Relaxed structures: NaLi2BiBr6

Biaxial strain was applied to NaLi2BiBr6 in the (0001) plane. Positive strain is tensile. Indices refer to the conventional cell of the ordered crystal (R-3). The atoms and the rest of the lattice relaxed, so that the only stress is the imposed one.

NaLi2BiBr6 (R-3), relaxed in r2SCAN+SOC (our DFT code):
{"group": "R-3", "cell": {"a": 6.983, "c": 20.827}, "sites": [["Bi", "3b", 0, 0, 0.5], ["Br", "18f", 0.0017, 0.3459, 0.5756], ["Li", "6c", 0, 0, 0.1741], ["Na", "3a", 0, 0, 0]]}

NaLi2BiBr6 (R-3), relaxed in PBEsol+D3 (SIESTA):
{"group": "R-3", "cell": {"a": 6.817, "c": 20.12}, "sites": [["Bi", "3b", 0, 0, 0.5], ["Br", "18f", 0.0085, 0.6557, 0.4212], ["Li", "6c", 0, 0, 0.1688], ["Na", "3a", 0, 0, 0]]}

NaLi2BiBr6 (R-3), +0.75% biaxial strain in the (0001) plane, relaxed in r2SCAN (our DFT code):
{"group": "R-3", "cell": {"a": 7.033, "c": 20.671}, "sites": [["Bi", "3b", 0, 0, 0.5], ["Br", "18f", 0.0027, 0.3446, 0.5756], ["Li", "6c", 0, 0, 0.1754], ["Na", "3a", 0, 0, 0]]}

NaLi2BiBr6 (R-3), +0.75% biaxial strain in the (0001) plane, relaxed in PBEsol (our DFT code):
{"group": "R-3", "cell": {"a": 6.936, "c": 20.91}, "sites": [["Bi", "3b", 0, 0, 0.5], ["Br", "18f", 0.0025, 0.3475, 0.5741], ["Li", "6c", 0, 0, 0.1719], ["Na", "3a", 0, 0, 0]]}

NaLi2BiBr6 (R-3), +0.75% biaxial strain in the (0001) plane, relaxed in r2SCAN+SOC (our DFT code):
{"group": "R-3", "cell": {"a": 7.035, "c": 20.689}, "sites": [["Bi", "3b", 0, 0, 0.5], ["Br", "18f", 0.0025, 0.3452, 0.5756], ["Li", "6c", 0, 0, 0.1753], ["Na", "3a", 0, 0, 0]]}

NaLi2BiBr6 (R-3), +0.75% biaxial strain in the (0001) plane, relaxed in PBEsol+D3 (SIESTA):
{"group": "R-3", "cell": {"a": 6.868, "c": 19.956}, "sites": [["Bi", "3b", 0, 0, 0.5], ["Br", "18f", 0.0081, 0.3517, 0.421], ["Li", "6c", 0, 0, 0.1699], ["Na", "3a", 0, 0, 0]]}

NaLi2BiBr6 (R-3), +1.5% biaxial strain in the (0001) plane, relaxed in r2SCAN (our DFT code):
{"group": "R-3", "cell": {"a": 7.085, "c": 20.536}, "sites": [["Bi", "3b", 0, 0, 0.5], ["Br", "18f", 0.0035, 0.3439, 0.5756], ["Li", "6c", 0, 0, 0.1766], ["Na", "3a", 0, 0, 0]]}

NaLi2BiBr6 (R-3), +1.5% biaxial strain in the (0001) plane, relaxed in PBEsol (our DFT code):
{"group": "R-3", "cell": {"a": 6.987, "c": 20.774}, "sites": [["Bi", "3b", 0, 0, 0.5], ["Br", "18f", 0.0035, 0.347, 0.5741], ["Li", "6c", 0, 0, 0.1729], ["Na", "3a", 0, 0, 0]]}

NaLi2BiBr6 (R-3), +1.5% biaxial strain in the (0001) plane, relaxed in r2SCAN+SOC (our DFT code):
{"group": "R-3", "cell": {"a": 7.088, "c": 20.553}, "sites": [["Bi", "3b", 0, 0, 0.5], ["Br", "18f", 0.0033, 0.6587, 0.5757], ["Li", "6c", 0, 0, 0.1766], ["Na", "3a", 0, 0, 0]]}

NaLi2BiBr6 (R-3), +1.5% biaxial strain in the (0001) plane, relaxed in PBEsol+D3 (SIESTA):
{"group": "R-3", "cell": {"a": 6.919, "c": 19.793}, "sites": [["Bi", "3b", 0, 0, 0.5], ["Br", "18f", 0.0075, 0.6571, 0.4209], ["Li", "6c", 0, 0, 0.171], ["Na", "3a", 0, 0, 0]]}

NaLi2BiBr6 (R-3), +2.25% biaxial strain in the (0001) plane, relaxed in r2SCAN (our DFT code):
{"group": "R-3", "cell": {"a": 7.138, "c": 20.389}, "sites": [["Bi", "3b", 0, 0, 0.5], ["Br", "18f", 0.004, 0.343, 0.5757], ["Li", "6c", 0, 0, 0.1782], ["Na", "3a", 0, 0, 0]]}

NaLi2BiBr6 (R-3), +2.25% biaxial strain in the (0001) plane, relaxed in PBEsol (our DFT code):
{"group": "R-3", "cell": {"a": 7.039, "c": 20.64}, "sites": [["Bi", "3b", 0, 0, 0.5], ["Br", "18f", 0.0045, 0.3464, 0.5741], ["Li", "6c", 0, 0, 0.1738], ["Na", "3a", 0, 0, 0]]}

NaLi2BiBr6 (R-3), +2.25% biaxial strain in the (0001) plane, relaxed in r2SCAN+SOC (our DFT code):
{"group": "R-3", "cell": {"a": 7.14, "c": 20.413}, "sites": [["Bi", "3b", 0, 0, 0.5], ["Br", "18f", 0.004, 0.3438, 0.5757], ["Li", "6c", 0, 0, 0.1779], ["Na", "3a", 0, 0, 0]]}

NaLi2BiBr6 (R-3), +2.25% biaxial strain in the (0001) plane, relaxed in PBEsol+D3 (SIESTA):
{"group": "R-3", "cell": {"a": 6.971, "c": 19.641}, "sites": [["Bi", "3b", 0, 0, 0.5], ["Br", "18f", 0.0069, 0.6578, 0.4208], ["Li", "6c", 0, 0, 0.1721], ["Na", "3a", 0, 0, 0]]}

NaLi2BiBr6 (R-3), +2.25% biaxial strain in the (0001) plane, other dimensions held, relaxed in r2SCAN (our DFT code):
{"group": "R-3", "cell": {"a": 7.138, "c": 20.807}, "sites": [["Bi", "3b", 0, 0, 0.5], ["Br", "18f", 0.0047, 0.3273, 0.9077], ["Li", "6c", 0, 0, 0.177], ["Na", "3a", 0, 0, 0]]}

NaLi2BiBr6 (R-3), +2.25% biaxial strain in the (0001) plane, other dimensions held, relaxed in PBEsol (our DFT code):
{"group": "R-3", "cell": {"a": 7.039, "c": 21.049}, "sites": [["Bi", "3b", 0, 0, 0.5], ["Br", "18f", 0.0065, 0.3474, 0.5728], ["Li", "6c", 0, 0, 0.1732], ["Na", "3a", 0, 0, 0]]}

NaLi2BiBr6 (R-3), +2.25% biaxial strain in the (0001) plane, other dimensions held, relaxed in r2SCAN+SOC (our DFT code):
{"group": "R-3", "cell": {"a": 7.14, "c": 20.827}, "sites": [["Bi", "3b", 0, 0, 0.5], ["Br", "18f", 0.0056, 0.3275, 0.9078], ["Li", "6c", 0, 0, 0.1769], ["Na", "3a", 0, 0, 0]]}

NaLi2BiBr6 (R-3), +2.25% biaxial strain in the (0001) plane, other dimensions held, relaxed in PBEsol+D3 (SIESTA):
{"group": "R-3", "cell": {"a": 6.971, "c": 20.117}, "sites": [["Bi", "3b", 0, 0, 0.5], ["Br", "18f", 0.0045, 0.6565, 0.4224], ["Li", "6c", 0, 0, 0.1715], ["Na", "3a", 0, 0, 0]]}
